Relaxed structures: AlBiS2

Films of AlBiS2 with (11-20) faces were cut to different thicknesses. Each has the bulk's composition, and bare surfaces. Indices refer to the conventional cell of the ordered crystal (R-3m). The in-plane lattice was held at the bulk's, and all atoms relaxed.

AlBiS2 (R-3m), relaxed in r2SCAN:
{"group": "R-3m", "cell": {"a": 3.52, "c": 24.575}, "sites": [["Al", "3a", 0, 0, 0], ["Bi", "3b", 0, 0, 0.5], ["S", "6c", 0, 0, 0.3862]]}

AlBiS2 (R-3m), relaxed in PBEsol:
{"group": "R-3m", "cell": {"a": 3.495, "c": 24.458}, "sites": [["Al", "3a", 0, 0, 0], ["Bi", "3b", 0, 0, 0.5], ["S", "6c", 0, 0, 0.3866]]}

The (11-20) surface of AlBiS2 (R-3m), 5.2 Å film, relaxed in r2SCAN:
12
Lattice="8.4392 -0.0028 0 -1.4662 5.9177 0 0 0 16.4961" pbc="T T F"
S 5.334 0.595 6.386
S 2.372 2.356 6.386
Bi 8.072 1.474 6.711
Al 3.12 4.435 6.805
Al 3.853 1.476 8.248
S 4.745 3.628 8.248
Bi 7.339 4.433 8.248
S 1.494 5.241 8.248
Al 3.12 4.435 9.691
Bi 8.072 1.474 9.785
S 5.334 0.595 10.111
S 2.372 2.356 10.111

The (11-20) surface of AlBiS2 (R-3m), 5.2 Å film, relaxed in PBEsol:
12
Lattice="8.3992 0.0023 0 -1.4557 5.8751 0 0 0 16.4961" pbc="T T F"
S 5.312 0.619 6.395
S 2.358 2.317 6.395
Bi 8.035 1.469 6.72
Al 3.107 4.405 6.805
Al 3.835 1.468 8.248
S 4.738 3.612 8.248
Bi 7.307 4.406 8.248
S 1.477 5.198 8.248
Al 3.108 4.405 9.692
Bi 8.035 1.469 9.776
S 5.313 0.619 10.101
S 2.358 2.317 10.101

The (11-20) surface of AlBiS2 (R-3m), 7.0 Å film, relaxed in r2SCAN:
16
Lattice="8.4392 -0.0028 0 -1.4662 5.9177 0 0 0 18.244" pbc="T T F"
S 5.498 0.329 6.019
S 2.205 2.62 6.02
Bi 8.072 1.475 6.822
Al 3.852 1.475 7.06
Al 3.119 4.434 7.066
S 4.768 3.289 8.104
Bi 7.339 4.433 8.086
S 1.47 5.579 8.105
S 5.502 0.33 10.139
S 2.204 2.62 10.14
Bi 8.072 1.474 10.158
Al 3.853 1.475 11.178
Al 3.12 4.434 11.184
Bi 7.339 4.432 11.422
S 4.767 3.289 12.224
S 1.474 5.58 12.225

The (11-20) surface of AlBiS2 (R-3m), 7.0 Å film, relaxed in PBEsol:
16
Lattice="8.3992 0.0023 0 -1.4557 5.8751 0 0 0 18.244" pbc="T T F"
S 5.48 0.332 6.114
S 2.189 2.602 6.114
Bi -0.364 1.467 6.858
Al 3.835 1.467 7.18
Al 3.107 4.405 7.185
Bi 7.306 4.406 8.106
S 4.77 3.273 8.227
S 1.443 5.536 8.228
S 5.499 0.335 10.016
S 2.172 2.599 10.017
Bi 8.035 1.468 10.138
Al 3.835 1.467 11.059
Al 3.107 4.405 11.064
Bi 7.307 4.405 11.385
S 4.753 3.27 12.13
S 1.462 5.54 12.13

The (11-20) surface of AlBiS2 (R-3m), 8.7 Å film, relaxed in r2SCAN:
20
Lattice="8.4392 -0.0028 0 -1.4662 5.9177 0 0 0 19.9918" pbc="T T F"
S 2.411 2.349 6.336
S 5.362 0.569 6.354
Bi -0.336 1.428 6.639
Al 3.159 4.413 6.866
Al 3.864 1.461 8.075
Bi -1.035 4.223 8.21
S 4.737 3.642 8.31
S 1.549 5.172 8.28
S 5.336 0.753 10.002
Bi 8.072 1.473 9.996
S 2.369 2.196 9.99
Al 3.119 4.433 9.996
S 4.689 3.694 11.711
S 1.502 5.224 11.682
Bi 7.273 4.644 11.782
Al 3.841 1.488 11.917
Al 3.079 4.453 13.126
Bi 8.041 1.521 13.352
S 2.343 2.38 13.638
S 5.294 0.6 13.656

The (11-20) surface of AlBiS2 (R-3m), 8.7 Å film, relaxed in PBEsol:
20
Lattice="8.3992 0.0023 0 -1.4557 5.8751 0 0 0 19.9918" pbc="T T F"
S 5.333 0.595 6.371
S 2.377 2.318 6.358
Bi -0.341 1.436 6.684
Al 3.132 4.391 6.874
Al 3.84 1.457 8.097
Bi -1.046 4.253 8.245
S 4.716 3.632 8.323
S 1.526 5.139 8.303
S 5.316 0.762 10
Bi 8.035 1.467 9.996
S 2.354 2.17 9.992
Al 3.107 4.404 9.996
S 4.689 3.668 11.688
Bi 7.26 4.555 11.747
S 1.498 5.175 11.669
Al 3.83 1.475 11.895
Al 3.082 4.416 13.118
Bi 8.011 1.497 13.308
S 5.293 0.614 13.634
S 2.337 2.338 13.621

The (11-20) surface of AlBiS2 (R-3m), 10.5 Å film, relaxed in r2SCAN:
24
Lattice="8.4392 -0.0028 0 -1.4662 5.9177 0 0 0 21.7397" pbc="T T F"
S 5.367 0.567 6.29
S 2.447 2.388 6.264
Bi -0.201 1.6 6.513
Al 3.195 4.447 6.897
Al 3.922 1.445 7.984
Bi -0.996 4.177 8.092
S 4.758 3.628 8.32
S 1.571 5.164 8.307
Bi -0.279 1.54 9.634
S 5.369 0.756 9.906
S 2.38 2.203 9.867
Al 3.122 4.454 10.121
Al 3.849 1.452 11.619
S 1.602 5.15 11.833
S 4.592 3.703 11.872
Bi 7.25 4.366 12.106
S 5.401 0.742 13.432
S 2.213 2.278 13.42
Bi 7.968 1.729 13.648
Al 3.049 4.461 13.756
Al 3.777 1.459 14.843
Bi 7.172 4.306 15.227
S 1.604 5.339 15.45
S 4.524 3.518 15.476

The (11-20) surface of AlBiS2 (R-3m), 10.5 Å film, relaxed in PBEsol:
24
Lattice="8.3992 0.0023 0 -1.4557 5.8751 0 0 0 21.7397" pbc="T T F"
S 5.331 0.577 6.319
S 2.388 2.337 6.307
Bi -0.297 1.484 6.608
Al 3.15 4.396 6.919
Al 3.855 1.443 8.012
Bi -1.014 4.156 8.142
S 1.536 5.123 8.343
S 4.724 3.613 8.356
Bi -0.332 1.472 9.717
S 5.337 0.76 9.897
S 2.344 2.17 9.881
Al 3.114 4.407 10.121
Al 3.828 1.462 11.619
S 1.605 5.108 11.842
S 4.598 3.699 11.859
Bi 7.274 4.396 12.023
S 5.406 0.746 13.396
S 2.218 2.255 13.383
Bi 7.956 1.713 13.597
Al 3.087 4.425 13.728
Al 3.792 1.472 14.82
Bi 7.238 4.385 15.132
S 4.554 3.531 15.433
S 1.611 5.292 15.421
